Relaxed structures: HfNbCN

Films of HfNbCN with (11-20) faces were cut to different thicknesses. Each has the bulk's composition, and bare surfaces. The in-plane lattice was held at the bulk's, and all atoms relaxed.

HfNbCN (R3m), relaxed in PBE:
{"group": "R3m", "cell": {"a": 3.195, "c": 15.756}, "sites": [["C", "3a", 0, 0, 0.9986], ["Hf", "3a", 0, 0, 0.748], ["N", "3a", 0, 0, 0.5004], ["Nb", "3a", 0, 0, 0.253]]}

The (11-20) surface of HfNbCN (R3m), 4.8 Å film, relaxed in PBE:
12
Lattice="5.5665 -0.0001 0 -1.834 5.2215 0 0 0 16.1951" pbc="T T F"
C -0.793 2.567 6.472
Hf 2.697 3.958 6.578
N 0.94 5.215 6.596
Nb 0.951 1.328 6.717
Hf 3.718 1.318 8.098
N 1.873 2.654 8.098
Nb -0.045 3.864 8.098
C 3.727 5.187 8.098
Nb 0.951 1.328 9.478
Hf 2.697 3.958 9.617
N 0.94 5.215 9.599
C -0.793 2.567 9.723

The (11-20) surface of HfNbCN (R3m), 6.4 Å film, relaxed in PBE:
16
Lattice="5.5665 -0.0001 0 -1.834 5.2215 0 0 0 17.7927" pbc="T T F"
C -0.803 2.585 6.502
N 2.746 0.005 6.604
Hf 2.727 3.933 6.595
Nb 0.953 1.314 6.76
Hf 3.743 1.305 8.036
N 1.88 2.663 8.036
Nb -0.044 3.895 8.011
C 3.728 5.185 8.035
N 2.797 0.053 9.756
Nb 0.873 1.284 9.782
C 4.645 2.574 9.758
Hf 2.826 3.916 9.756
Nb 0.036 3.925 11.033
Hf 3.644 1.322 11.198
N 1.829 2.616 11.188
C -1.72 5.196 11.291

The (11-20) surface of HfNbCN (R3m), 8.0 Å film, relaxed in PBE:
20
Lattice="5.5665 -0.0001 0 -1.834 5.2215 0 0 0 19.3903" pbc="T T F"
C -0.867 2.608 6.501
N 2.749 0.02 6.583
Hf 2.726 3.93 6.591
Nb 0.993 1.264 6.759
Nb -0.039 3.847 7.928
Hf 3.724 1.299 8.043
N 1.869 2.641 8.068
C -1.824 5.203 8.056
N 2.806 0.047 9.695
Nb 0.893 1.368 9.695
C -0.87 2.627 9.695
Hf 2.836 3.938 9.695
Hf 3.724 1.299 11.348
N 1.869 2.641 11.322
C -1.824 5.203 11.334
Nb -0.039 3.847 11.462
Nb 0.993 1.264 12.631
N 2.749 0.02 12.807
Hf 2.726 3.93 12.799
C -0.867 2.608 12.889

The (11-20) surface of HfNbCN (R3m), 9.6 Å film, relaxed in PBE:
24
Lattice="5.5665 -0.0001 0 -1.834 5.2215 0 0 0 20.9879" pbc="T T F"
C -0.86 2.597 6.492
N 2.736 0.016 6.59
Hf 2.731 3.93 6.601
Nb 0.982 1.275 6.746
Nb -0.04 3.841 7.95
Hf 3.721 1.3 8.031
N 1.881 2.657 8.063
C 3.731 5.189 8.06
Nb 0.898 1.331 9.613
N 2.783 0.02 9.728
C -0.872 2.63 9.696
Hf 2.837 3.934 9.709
C 0.045 0.02 11.292
Hf 3.754 1.323 11.279
N 1.866 2.63 11.26
Nb -0.019 3.941 11.375
N 2.798 0.047 12.924
C 4.648 2.578 12.928
Nb 0.877 1.23 13.038
Hf 2.804 3.911 12.957
Nb 0.065 3.886 14.242
Hf 3.648 1.319 14.387
N 1.819 2.627 14.398
C -1.777 5.208 14.496
